Relaxed structures: Ti2SiGe

Superlattices of Ti2SiGe and Ti2SiPb were built with (001) interfaces. Each has n planes of Ge and then n of Pb, and n was varied. Indices refer to the conventional cell of the ordered crystal (Pmmm). Each stands free: its atoms and lattice relaxed, so the two kinds of layer share one in-plane lattice. The two pure crystals are given unstrained, in the same structure.

Ti4Si2PbGe (Pmmm), 2 + 2 superlattice, relaxed in PBE (VASP) (doubtful: the cells may differ in a second way, such as a distortion that only some of them made, so their differences needn't come from the stated change):
{"group": "Pmmm", "cell": {"a": 3.674, "b": 3.847, "c": 19.476}, "sites": [["Ge", "2r", 0, 0.5, 0.3868], ["Pb", "2r", 0, 0.5, 0.1491], ["Si", "1f", 0.5, 0.5, 0], ["Si", "1h", 0.5, 0.5, 0.5], ["Si", "2t", 0.5, 0.5, 0.2817], ["Ti", "1a", 0, 0, 0], ["Ti", "1c", 0, 0, 0.5], ["Ti", "2q", 0, 0, 0.2668], ["Ti", "2s", 0.5, 0, 0.1068], ["Ti", "2s", 0.5, 0, 0.3833]]}

Ti2SiPb (Pmmm), unstable to distortion according to a learned potential, relaxed in PBE (VASP) (doubtful: the cell's symmetry or starting geometry may have kept it from a lower structure):
{"group": "Pmmm", "cell": {"a": 3.871, "b": 3.982, "c": 4.745}, "sites": [["Pb", "1g", 0, 0.5, 0.5], ["Si", "1f", 0.5, 0.5, 0], ["Ti", "1a", 0, 0, 0], ["Ti", "1d", 0.5, 0, 0.5]]}
